Monoclinic Sr3Mg2CoO6 from first principles

This crystal was derived from BaZnO2 (P3121) by replacing Zn by Mg, then replacing Ba by Sr, then replacing 33.3% of the Mg by Co in an ordered pattern.

r2SCAN: meta-GGA DFT (our DFT code), gave the structure
G0W0@r2SCAN: many-body GW (VASP), at the r2SCAN geometry

Computing times, on virtual CPUs of a shared AMD EPYC server
Method | k-points | One run
r2SCAN (our DFT code) | 7×7×5 | 3.8 min on 2 CPUs
SCAN+rVV10 (VASP) | 7×7×5 | not given
r2SCAN+rVV10 (our DFT code) | 7×7×5 | 2.5 min on 2 CPUs
PBE0 (VASP) | 4×4×3 | not given
HSE06 (our DFT code) | 4×4×3 | 3.5 min on 2 CPUs
G0W0@r2SCAN (VASP) | 3×3×2 | not given
evGW@r2SCAN (VASP) | 2×2×2 | not given
PBEsol+DMFT (w2dynamics) | 8×8×6 | not given
One run is the wall time to compute the 12-atom cell from scratch, at fixed geometry with those k-points, plus any analysis of its bands, orbitals and charges, which differs between methods. Semilocal runs correct the energies, forces and stresses of HSE06 (our DFT code) for a coarse k-mesh, and a single run's time leaves them out. DMFT's k-points and times are for primitive cells, which can have fewer atoms, and one run covers its bands and all the iterations of its loop.

The G0W0@r2SCAN gap is rough, as its basis and k-mesh aren't fully converged. Bulk Sr3Mg2CoO6 was computed with parallel spins. At its relaxed geometry under PBEsol, the lower of two antiparallel starts ends within 15 meV per magnetic atom, so the true order is left open.

The crystal is monoclinic (C2). Its primitive cell in fractional coordinates:
a, b, c = 5.685, 5.675, 6.543 Å; α, β, γ = 90.02°, 90°, 120.06°
O 0.1033 0.687 0.9551
O 0.32 0.4196 0.2748
O 0.5866 0.8967 0.6159
O 0.6899 0.1033 0.0507
O 0.4164 0.313 0.7116
O 0.9004 0.5804 0.3919
Co 0.4028 0 0.8333
Mg 0.9999 0.412 0.1722
Mg 0.5879 0.588 0.4945
Sr 0.3479 0 0.3333
Sr 0.9959 0.3469 0.6756
Sr 0.6489 0.6531 0.9911

Property | Method and value
Band gap (eV) | r2SCAN gives 1.20, G0W0@r2SCAN gives 2.36
Formation energy (eV/atom) | r2SCAN gives −2.573
Spin moment per atom (μB) | r2SCAN gives 0.25
Volume per atom (Å³) | r2SCAN gives 15.22

In r2SCAN the valence edge is mainly Co d. evGW@r2SCAN tends to overestimate gaps. The self-consistent evGW@r2SCAN in the program VASP gives a band gap of 3.26 eV. PBE0 typically makes a semiconductor's gap 0.5 eV too wide. The hybrid PBE0 in the program VASP disagrees on the band gap, giving 3.77 eV. Local-orbital AM05 in the program SIESTA disagrees on the band gap, giving 0.16 eV. Dynamical mean-field theory (PBEsol+DMFT in w2dynamics; U = 8.1 eV and J = 0.88 eV on Co d; a static U of 8 eV on O p) describes the paramagnet at 600 K. Such results depend on U and J, and a gap is typically 0.6 eV off. The paramagnet is an insulator, whose states are 89% Co d just below the gap and 24% just above. It has a gap of about 2.9 eV and unscreened d moments of up to 2.8 μB.

At 0 K, r2SCAN finds no imaginary vibration at the zone centre.